Relaxed structures: ZrRuAl

In ZrRuAl, every Al atom was replaced by Zn or Sn. Each began in the structure of ZrRuAl, and the atoms and the lattice relaxed within its symmetry.

ZrRuAl (P-62m), relaxed in optB86b-vdW (VASP):
{"group": "P-62m", "cell": {"a": 7.271, "c": 3.327}, "sites": [["Al", "3g", 0, 0.2669, 0.5], ["Ru", "1a", 0, 0, 0], ["Ru", "2d", "1/3", "2/3", 0.5], ["Zr", "3f", 0, 0.6005, 0]]}

ZrRuAl (P-62m), relaxed in SCAN+rVV10 (VASP):
{"group": "P-62m", "cell": {"a": 7.232, "c": 3.331}, "sites": [["Al", "3g", 0, 0.2646, 0.5], ["Ru", "1a", 0, 0, 0], ["Ru", "2d", "1/3", "2/3", 0.5], ["Zr", "3f", 0, 0.599, 0]]}

ZrRuZn (P-62m), relaxed in optB86b-vdW (VASP):
{"group": "P-62m", "cell": {"a": 7.256, "c": 3.266}, "sites": [["Ru", "1a", 0, 0, 0], ["Ru", "2d", "1/3", "2/3", 0.5], ["Zn", "3g", 0, 0.2788, 0.5], ["Zr", "3f", 0, 0.6165, 0]]}

ZrRuZn (P-62m), relaxed in SCAN+rVV10 (VASP):
{"group": "P-62m", "cell": {"a": 7.218, "c": 3.261}, "sites": [["Ru", "1a", 0, 0, 0], ["Ru", "2d", "1/3", "2/3", 0.5], ["Zn", "3g", 0, 0.2797, 0.5], ["Zr", "3f", 0, 0.6173, 0]]}

ZrRuSn (P-62m), relaxed in optB86b-vdW (VASP):
{"group": "P-62m", "cell": {"a": 7.622, "c": 3.335}, "sites": [["Ru", "1a", 0, 0, 0], ["Ru", "2d", "1/3", "2/3", 0.5], ["Sn", "3g", 0, 0.2806, 0.5], ["Zr", "3f", 0, 0.6107, 0]]}

ZrRuSn (P-62m), held on the lattice of ZrRuAl, spin-polarized, relaxed in PBEsol (our DFT code):
{"group": "P-62m", "cell": {"a": 7.25, "c": 3.294}, "sites": [["Ru", "1a", 0, 0, 0], ["Ru", "2d", "1/3", "2/3", 0.5], ["Sn", "3g", 0, 0.2776, 0.5], ["Zr", "3f", 0, 0.6081, 0]]}

ZrRuSn (P-62m), held on the lattice of ZrRuAl, spin-polarized, relaxed in optB86b-vdW (VASP):
{"group": "P-62m", "cell": {"a": 7.27, "c": 3.327}, "sites": [["Ru", "1a", 0, 0, 0], ["Ru", "2d", "1/3", "2/3", 0.5], ["Sn", "3g", 0, 0.2766, 0.5], ["Zr", "3f", 0, 0.6073, 0]]}
